Relaxed structures: Fe4Co3NiB4

One point defect at a time was put into Fe4Co3NiB4: B vacancy; Fe vacancy (site 2 of 3); Co vacancy (next to 4 B, 4 Co, 4 Fe and 3 Ni). The perfect cell has 36 atoms. Its lattice was held, and the atoms relaxed.

A neutral B vacancy in Fe4Co3NiB4 (Amm2), 36-atom cell, spin-polarized, relaxed in r2SCAN:
35
Lattice="7.0706 0 0 0 0 7.2442 0 -6.2504 -3.6221" pbc="T T T"
Fe 3.538 -6.245 -3.023
Co 1.172 -6.246 -1.792
Fe 2.341 -4.173 -1.801
Fe 4.739 -4.188 -1.753
Co 7.043 -4.17 -0.603
Fe 3.519 -2.071 -0.602
B 1.727 -5.203 0.004
B 1.724 -3.166 0
B 5.349 -3.065 0.004
B 1.713 -0.99 0.001
B 5.348 -1.015 -0.013
Fe 3.581 -4.176 0.591
Ni 0.018 -2.07 0.61
Fe 2.348 -6.248 1.81
Fe 4.739 -6.224 1.768
Co 1.171 -4.174 1.797
Co 5.884 -4.153 1.784
Fe 2.345 -2.087 1.813
Fe 4.727 -2.082 1.815
Co 5.878 -0.002 1.842
Co 7.064 -6.229 2.962
Fe 3.538 -4.167 3.025
Co 0.019 -2.102 2.973
Fe 3.557 -0.008 3.018
B 1.717 -5.227 3.625
B 5.348 -5.224 3.625
B 1.718 -3.135 3.626
B 5.345 -3.115 3.638
B 5.365 -1.097 3.616
B 1.714 -1.05 3.625
Fe 3.528 -2.09 4.235
Ni 7.067 -0.023 4.226
Ni 7.059 -4.175 4.256
Co 1.188 -2.091 5.441
Co 5.885 -2.085 5.436

A neutral B vacancy in Fe4Co3NiB4 (Amm2), 36-atom cell, spin-polarized, relaxed in PBEsol:
35
Lattice="6.9786 0 0 0 0 7.0284 0 -6.2358 -3.5142" pbc="T T T"
Fe 3.497 -6.23 -2.908
Fe 2.344 -4.169 -1.751
Co 5.789 -6.228 -1.742
Fe 4.667 -4.178 -1.719
Fe 3.509 -6.232 -0.576
Co 6.96 -4.158 -0.558
Fe 3.478 -2.071 -0.592
B 1.722 -5.196 -0.003
B 1.727 -3.138 -0.008
B 5.25 -3.088 0.002
B 1.725 -1.008 -0.009
B 5.252 -1.027 -0.007
Fe 3.511 -4.167 0.583
Ni 0.01 -2.07 0.599
Fe 2.35 -6.226 1.748
Fe 4.666 -6.213 1.722
Co 1.162 -4.161 1.74
Co 5.793 -4.159 1.735
Fe 2.335 -2.08 1.756
Fe 4.633 -2.078 1.755
Co 1.161 0.001 1.766
Co 6.968 -6.223 2.902
Fe 3.5 -4.162 2.916
Co 0.011 -2.085 2.923
B 1.728 -5.213 3.51
B 5.249 -5.212 3.512
B 1.726 -3.12 3.515
B 5.251 -3.102 3.515
B 5.256 -1.083 3.508
B 1.72 -1.043 3.518
Ni 6.968 -4.166 4.131
Fe 3.479 -2.085 4.113
Ni 6.955 -0.004 4.089
Co 1.18 -2.081 5.273
Co 5.802 -2.08 5.271

A neutral Fe vacancy (site 2 of 3) in Fe4Co3NiB4 (Amm2), 36-atom cell, spin-polarized, relaxed in r2SCAN:
{"group": "Amm2", "cell": {"a": 7.071, "b": 12.501, "c": 7.244}, "sites": [["B", "8f", 0.2435, 0.0852, 0.4987], ["B", "8f", 0.2445, 0.2479, 0.4995], ["B", "8f", 0.2477, 0.0776, 0.0046], ["Co", "2a", 0, 0, 0.9119], ["Co", "4c", 0.1666, 0, 0.2513], ["Co", "4d", 0, 0.168, 0.4098], ["Co", "8f", 0.1675, 0.1662, 0.7512], ["Fe", "2b", 0.5, 0, 0.4005], ["Fe", "4c", 0.3319, 0, 0.7532], ["Fe", "4e", 0.5, 0.1602, 0.9248], ["Fe", "4e", 0.5, 0.1659, 0.5828], ["Fe", "8f", 0.3327, 0.1668, 0.2475], ["Ni", "2a", 0, 0, 0.5842], ["Ni", "4d", 0, 0.1663, 0.0839]]}

A neutral Fe vacancy (site 2 of 3) in Fe4Co3NiB4 (Amm2), 36-atom cell, spin-polarized, relaxed in PBEsol:
{"group": "Amm2", "cell": {"a": 6.979, "b": 12.472, "c": 7.028}, "sites": [["B", "8f", 0.2474, 0.084, 0.4981], ["B", "8f", 0.2475, 0.2476, 0.4993], ["B", "8f", 0.2517, 0.0779, 0.0034], ["Co", "2a", 0, 0, 0.916], ["Co", "4c", 0.1685, 0, 0.2477], ["Co", "4d", 0, 0.1666, 0.4156], ["Co", "8f", 0.1698, 0.1661, 0.7518], ["Fe", "2b", 0.5, 0, 0.3972], ["Fe", "4c", 0.3389, 0, 0.7528], ["Fe", "4e", 0.5, 0.1606, 0.9226], ["Fe", "4e", 0.5, 0.1652, 0.5853], ["Fe", "8f", 0.3352, 0.1669, 0.2471], ["Ni", "2a", 0, 0, 0.5863], ["Ni", "4d", 0, 0.1665, 0.0843]]}

A neutral Co vacancy (next to 4 B, 4 Co, 4 Fe and 3 Ni) in Fe4Co3NiB4 (Amm2), 36-atom cell, spin-polarized, relaxed in r2SCAN:
35
Lattice="7.0706 0 0 0 0 7.2442 0 -6.2504 -3.6221" pbc="T T T"
Fe 4.792 -4.292 -1.806
Fe 2.357 -4.165 -1.81
Co 7.065 -4.175 -0.641
Fe 3.535 -2.092 -0.609
B 1.705 -5.195 -0.006
B 5.365 -5.212 0.015
B 1.719 -3.15 -0.001
B 5.353 -3.144 0.002
B 1.707 -1.007 0.012
B 5.361 -1 -0.011
Fe 3.537 -4.157 0.612
Ni 7.066 -2.077 0.609
Fe 3.548 0 0.595
Co 1.181 -4.164 1.817
Co 5.861 -4.145 1.819
Fe 2.357 -2.085 1.812
Fe 4.792 -1.958 1.816
Co 1.143 0 1.825
Fe 3.535 -4.158 3.013
Co 7.065 -2.076 2.981
Fe 3.539 0 3.029
B 5.361 -5.25 3.611
B 1.707 -5.244 3.634
B 1.719 -3.1 3.622
B 5.353 -3.107 3.624
B 1.705 -1.056 3.616
B 5.365 -1.039 3.637
Ni 7.066 -4.174 4.232
Fe 3.537 -2.093 4.234
Ni 7.053 0 4.238
Co 1.181 -2.086 5.439
Co 5.861 -2.105 5.441
Fe 2.342 0 5.435
Fe 4.716 0 5.432
Co 7.054 0 6.604

A neutral Co vacancy (next to 4 B, 4 Co, 4 Fe and 3 Ni) in Fe4Co3NiB4 (Amm2), 36-atom cell, spin-polarized, relaxed in PBEsol:
35
Lattice="6.9786 0 0 0 0 7.0284 0 -6.2358 -3.5142" pbc="T T T"
Fe 4.679 -4.255 -1.757
Fe 2.345 -4.176 -1.759
Co 6.973 -4.158 -0.597
Fe 3.489 -2.079 -0.587
B 1.719 -5.197 -0.006
B 5.263 -5.194 0.012
B 1.724 -3.13 -0.003
B 5.253 -3.133 -0.001
B 1.714 -1.012 -0.002
B 5.263 -0.998 -0.013
Fe 3.488 -4.154 0.599
Ni 6.968 -2.067 0.603
Fe 3.518 0 0.608
Co 1.175 -4.153 1.756
Co 5.791 -4.132 1.76
Fe 2.345 -2.059 1.755
Fe 4.679 -1.98 1.758
Co 1.103 0 1.755
Fe 3.489 -4.157 2.927
Co 6.973 -2.077 2.918
Fe 3.525 0 2.912
B 1.714 -5.224 3.512
B 5.263 -5.238 3.502
B 1.724 -3.106 3.511
B 5.253 -3.103 3.513
B 1.719 -1.039 3.508
B 5.263 -1.042 3.526
Ni 6.968 -4.168 4.117
Fe 3.488 -2.082 4.113
Ni 6.963 0 4.101
Co 1.175 -2.083 5.27
Co 5.791 -2.104 5.274
Fe 2.351 0 5.269
Fe 4.644 0 5.261
Co 6.96 0 6.436
